Crystal record: MgCu2SiSeTe3 (Cm)

MgCu2SiSeTe3 was built from MgCu2SiSTe3 (Cm) by replacing S by Se.

How was it computed?
We optimised the atoms and lattice with plane-wave HSE06 in our DFT code, keeping the symmetry. For comparison we relaxed it with r2SCAN (our DFT code) and the machine-learned potential MACE-MPA-0.

Computing times, on virtual CPUs of a shared AMD EPYC server
Method | k-points | One run
HSE06 (our DFT code) | 7×7×7 | 2.9 min on 12 CPUs
HSE06 (VASP) | 3×3×3 | not given
r2SCAN (our DFT code) | 7×7×7 | 6.3 min on 1 CPU
mBEEF (VASP) | 7×7×7 | not given
SCAN (VASP) | 7×7×7 | not given
DD-r2SCANH (our DFT code) | 4×4×4 | 2.6 min on 2 CPUs
MACE-MPA-0 | n/a | under 1 s on 1 CPU
One run is the wall time to compute the 8-atom cell from scratch, at fixed geometry with those k-points, plus any analysis of its bands, orbitals and charges, which differs between methods. One run of DD-r2SCANH (our DFT code) leaves out the run for its permittivity. Semilocal runs correct the energies, forces and stresses of HSE06 (VASP) for a coarse k-mesh, and a single run's time leaves them out.

Spin-orbit coupling is left out of the properties listed below, though the crystal holds Te.

Where are the atoms?
The crystal is monoclinic (Cm). Its primitive cell in extended XYZ format, in Å:
8
Lattice="4.264 -4.2837 -0.0133 4.264 4.2837 -0.0133 -4.1654 0 5.8128" pbc="T T T"
Mg 2.094 0 2.666
Si 6.56 0 2.711
Se -0.143 0 1.305
Cu 0.106 -2.251 5.736
Cu 0.106 2.251 5.736
Te 4.523 0 1.207
Te 2.239 -2.291 4.27
Te 2.239 2.291 4.27

Mg has 1 Se at 2.62 and 3 Te at 2.80 to 2.83 Å; Si has 1 Se at 2.32 and 3 Te at 2.52 to 2.53 Å; Cu has 1 Se at 2.46 and 3 Te at 2.59 to 2.60 Å.

What does the calculation predict?
Property | HSE06 | r2SCAN | MACE-MPA-0
Band gap (eV) | 1.65 | 1.03 | n/a
Formation energy (eV/atom) | −0.471 | −0.404 | −0.353
Volume per atom (Å³) | 26.48 | 26.23 | 27.03
Bulk modulus (GPa) | n/a | n/a | 48
Harmonic-mean hole mass (m_e) | n/a | 0.33 | n/a

In HSE06 the gap is direct; the valence edge is mainly Te p and Cu d. Local-orbital PBEsol in the program CP2K disagrees on the band gap, giving 0.56 eV.

What is known of its stability?
At 0 K, MACE-MPA-0 finds no imaginary vibration in a supercell of 64 atoms.